Triclinic Zn4TeSSe2 from first principles

This crystal was built from Zn2SSe (Pmc21; itself made from ZnS by substitution) by replacing 50% of the S by Te in an ordered pattern, then rearranging the S and Se atoms into a pattern of space group P1.

How was it computed?
The geometry is from r2SCAN (VASP, 450 eV cutoff). Single-point runs followed with the hybrid HSE06 (VASP). Values from PBEsol (GPAW) follow a separate relaxation.

Computing times, on virtual CPUs of a shared Intel Xeon server
Method | k-points | One run
r2SCAN (VASP) | 4×4×4 | not given
r2SCAN (GPAW) | 4×4×4 | 47 min on 8 CPUs
PBEsol (GPAW) | 4×4×4 | 5.2 min on 8 CPUs
SCAN (VASP) | 4×4×4 | not given
HSE06 (VASP) | 2×2×2 | not given
One run is the wall time to compute the 16-atom cell from scratch, at fixed geometry with those k-points, plus any analysis of its bands, orbitals and charges, which differs between methods.

Spin-orbit coupling is left out of the properties listed below, though the crystal holds Te. The formation energy's elemental references include the S8 molecule.

Where are the atoms?
The crystal is triclinic (P1). Its primitive cell in fractional coordinates:
a, b, c = 7.749, 7.748, 8.064 Å; α, β, γ = 74.94°, 105.11°, 62.71°
Te 0.2312 0.8948 0.838
Te 0.7352 0.3981 0.8372
S 0.1493 0.4732 0.1749
S 0.2268 0.8963 0.329
Se 0.648 0.974 0.1744
Se 0.6406 0.982 0.6596
Se 0.1455 0.4856 0.6598
Se 0.7258 0.3975 0.3284
Zn 0.427 0.0945 0.835
Zn 0.9368 0.5913 0.8443
Zn 0.8193 0.1716 0.6502
Zn 0.3209 0.6791 0.6418
Zn 0.4001 0.085 0.3277
Zn 0.9195 0.5769 0.3283
Zn 0.3273 0.6542 0.1862
Zn 0.8467 0.146 0.1854

What does the calculation predict?
Method | Band gap (eV) | Formation energy (eV/atom) | Volume per atom (Å³) | Harmonic-mean electron mass (m_e)
r2SCAN | 1.35 | −0.772 | 23.29 | 0.146
HSE06 | 1.86 | n/a | n/a | n/a
PBEsol | 0.82 | −0.608 | 22.78 | 0.111

In r2SCAN the gap is direct in this ordered cell.

What is known of its stability?
At 0 K, the machine-learned potential PET-OMat-S finds no imaginary vibration at the zone centre. In r2SCAN another ordering, of space group Cm, lies 3 meV/atom lower.